Relaxed structures: Sn2SiC

A uniaxial stress strained Sn2SiC along [0001]. Positive strain is tensile. Indices refer to the conventional cell of the ordered crystal (P3m1). The atoms and the rest of the lattice relaxed, so that the only stress is the imposed one.

Sn2SiC (P3m1), relaxed in mBEEF (VASP):
{"group": "P3m1", "cell": {"a": 3.9, "c": 6.53}, "sites": [["C", "1a", 0, 0, 0.5634], ["Si", "1c", "2/3", "1/3", 0.0668], ["Sn", "1a", 0, 0, 0.9026], ["Sn", "1c", "2/3", "1/3", 0.4671]]}

Sn2SiC (P3m1), relaxed in LDA (CP2K):
{"group": "P3m1", "cell": {"a": 3.812, "c": 6.444}, "sites": [["C", "1a", 0, 0, 0.5641], ["Si", "1c", "2/3", "1/3", 0.0685], ["Sn", "1a", 0, 0, 0.9021], ["Sn", "1c", "2/3", "1/3", 0.4652]]}

Sn2SiC (P3m1), -1% uniaxial strain along [0001], relaxed in r2SCAN (our DFT code):
{"group": "P3m1", "cell": {"a": 3.897, "c": 6.479}, "sites": [["C", "1a", 0, 0, 0.5627], ["Si", "1c", "2/3", "1/3", 0.0675], ["Sn", "1a", 0, 0, 0.903], ["Sn", "1c", "2/3", "1/3", 0.4667]]}

Sn2SiC (P3m1), -1% uniaxial strain along [0001], relaxed in PBEsol (our DFT code):
{"group": "P3m1", "cell": {"a": 3.869, "c": 6.486}, "sites": [["C", "1a", 0, 0, 0.562], ["Si", "1c", "2/3", "1/3", 0.0696], ["Sn", "1a", 0, 0, 0.9006], ["Sn", "1c", "2/3", "1/3", 0.4679]]}

Sn2SiC (P3m1), -1% uniaxial strain along [0001], relaxed in mBEEF (VASP):
{"group": "P3m1", "cell": {"a": 3.907, "c": 6.464}, "sites": [["C", "1a", 0, 0, 0.5626], ["Si", "1c", "2/3", "1/3", 0.0664], ["Sn", "1a", 0, 0, 0.9037], ["Sn", "1c", "2/3", "1/3", 0.4673]]}

Sn2SiC (P3m1), -1% uniaxial strain along [0001], relaxed in HSE06 (our DFT code):
{"group": "P3m1", "cell": {"a": 3.882, "c": 6.464}, "sites": [["C", "1a", 0, 0, 0.5627], ["Si", "1c", "2/3", "1/3", 0.0675], ["Sn", "1a", 0, 0, 0.9027], ["Sn", "1c", "2/3", "1/3", 0.4671]]}

Sn2SiC (P3m1), -1% uniaxial strain along [0001], relaxed in LDA (CP2K):
{"group": "P3m1", "cell": {"a": 3.821, "c": 6.381}, "sites": [["C", "1a", 0, 0, 0.5633], ["Si", "1c", "2/3", "1/3", 0.0678], ["Sn", "1a", 0, 0, 0.9033], ["Sn", "1c", "2/3", "1/3", 0.4656]]}

Sn2SiC (P3m1), +1% uniaxial strain along [0001], relaxed in r2SCAN (our DFT code):
{"group": "P3m1", "cell": {"a": 3.881, "c": 6.609}, "sites": [["C", "1a", 0, 0, 0.5645], ["Si", "1c", "2/3", "1/3", 0.0686], ["Sn", "1a", 0, 0, 0.9009], ["Sn", "1c", "2/3", "1/3", 0.466]]}

Sn2SiC (P3m1), +1% uniaxial strain along [0001], relaxed in PBEsol (our DFT code):
{"group": "P3m1", "cell": {"a": 3.849, "c": 6.617}, "sites": [["C", "1a", 0, 0, 0.5637], ["Si", "1c", "2/3", "1/3", 0.0711], ["Sn", "1a", 0, 0, 0.8981], ["Sn", "1c", "2/3", "1/3", 0.4671]]}

Sn2SiC (P3m1), +1% uniaxial strain along [0001], relaxed in mBEEF (VASP):
{"group": "P3m1", "cell": {"a": 3.893, "c": 6.595}, "sites": [["C", "1a", 0, 0, 0.5643], ["Si", "1c", "2/3", "1/3", 0.0672], ["Sn", "1a", 0, 0, 0.902], ["Sn", "1c", "2/3", "1/3", 0.4665]]}

Sn2SiC (P3m1), +1% uniaxial strain along [0001], relaxed in HSE06 (our DFT code):
{"group": "P3m1", "cell": {"a": 3.866, "c": 6.594}, "sites": [["C", "1a", 0, 0, 0.5644], ["Si", "1c", "2/3", "1/3", 0.0685], ["Sn", "1a", 0, 0, 0.9007], ["Sn", "1c", "2/3", "1/3", 0.4664]]}

Sn2SiC (P3m1), +1% uniaxial strain along [0001], relaxed in LDA (CP2K):
{"group": "P3m1", "cell": {"a": 3.803, "c": 6.51}, "sites": [["C", "1a", 0, 0, 0.5649], ["Si", "1c", "2/3", "1/3", 0.0692], ["Sn", "1a", 0, 0, 0.901], ["Sn", "1c", "2/3", "1/3", 0.465]]}

Sn2SiC (P3m1), +2% uniaxial strain along [0001], relaxed in r2SCAN (our DFT code):
{"group": "P3m1", "cell": {"a": 3.873, "c": 6.675}, "sites": [["C", "1a", 0, 0, 0.5652], ["Si", "1c", "2/3", "1/3", 0.0692], ["Sn", "1a", 0, 0, 0.8998], ["Sn", "1c", "2/3", "1/3", 0.4658]]}

Sn2SiC (P3m1), +2% uniaxial strain along [0001], relaxed in PBEsol (our DFT code):
{"group": "P3m1", "cell": {"a": 3.839, "c": 6.683}, "sites": [["C", "1a", 0, 0, 0.5645], ["Si", "1c", "2/3", "1/3", 0.0718], ["Sn", "1a", 0, 0, 0.8969], ["Sn", "1c", "2/3", "1/3", 0.4668]]}

Sn2SiC (P3m1), +2% uniaxial strain along [0001], relaxed in mBEEF (VASP):
{"group": "P3m1", "cell": {"a": 3.886, "c": 6.66}, "sites": [["C", "1a", 0, 0, 0.5653], ["Si", "1c", "2/3", "1/3", 0.0676], ["Sn", "1a", 0, 0, 0.9012], ["Sn", "1c", "2/3", "1/3", 0.4659]]}

Sn2SiC (P3m1), +2% uniaxial strain along [0001], relaxed in HSE06 (our DFT code):
{"group": "P3m1", "cell": {"a": 3.859, "c": 6.66}, "sites": [["C", "1a", 0, 0, 0.5652], ["Si", "1c", "2/3", "1/3", 0.0688], ["Sn", "1a", 0, 0, 0.8998], ["Sn", "1c", "2/3", "1/3", 0.4661]]}

Sn2SiC (P3m1), +2% uniaxial strain along [0001], relaxed in LDA (CP2K):
{"group": "P3m1", "cell": {"a": 3.794, "c": 6.575}, "sites": [["C", "1a", 0, 0, 0.5656], ["Si", "1c", "2/3", "1/3", 0.0698], ["Sn", "1a", 0, 0, 0.8998], ["Sn", "1c", "2/3", "1/3", 0.4648]]}

Sn2SiC (P3m1), +2% uniaxial strain along [0001], other dimensions held, relaxed in r2SCAN (our DFT code):
{"group": "P3m1", "cell": {"a": 3.889, "c": 6.675}, "sites": [["C", "1a", 0, 0, 0.5653], ["Si", "1c", "2/3", "1/3", 0.0685], ["Sn", "1a", 0, 0, 0.9003], ["Sn", "1c", "2/3", "1/3", 0.4659]]}

Sn2SiC (P3m1), +2% uniaxial strain along [0001], other dimensions held, relaxed in PBEsol (our DFT code):
{"group": "P3m1", "cell": {"a": 3.861, "c": 6.683}, "sites": [["C", "1a", 0, 0, 0.5646], ["Si", "1c", "2/3", "1/3", 0.0708], ["Sn", "1a", 0, 0, 0.8976], ["Sn", "1c", "2/3", "1/3", 0.467]]}

Sn2SiC (P3m1), +2% uniaxial strain along [0001], other dimensions held, relaxed in mBEEF (VASP):
{"group": "P3m1", "cell": {"a": 3.9, "c": 6.66}, "sites": [["C", "1a", 0, 0, 0.5653], ["Si", "1c", "2/3", "1/3", 0.0671], ["Sn", "1a", 0, 0, 0.9016], ["Sn", "1c", "2/3", "1/3", 0.466]]}

Sn2SiC (P3m1), +2% uniaxial strain along [0001], other dimensions held, relaxed in HSE06 (our DFT code):
{"group": "P3m1", "cell": {"a": 3.874, "c": 6.66}, "sites": [["C", "1a", 0, 0, 0.5652], ["Si", "1c", "2/3", "1/3", 0.0683], ["Sn", "1a", 0, 0, 0.9002], ["Sn", "1c", "2/3", "1/3", 0.4662]]}

Sn2SiC (P3m1), +2% uniaxial strain along [0001], other dimensions held, relaxed in LDA (CP2K):
{"group": "P3m1", "cell": {"a": 3.812, "c": 6.575}, "sites": [["C", "1a", 0, 0, 0.5657], ["Si", "1c", "2/3", "1/3", 0.0691], ["Sn", "1a", 0, 0, 0.9004], ["Sn", "1c", "2/3", "1/3", 0.4649]]}
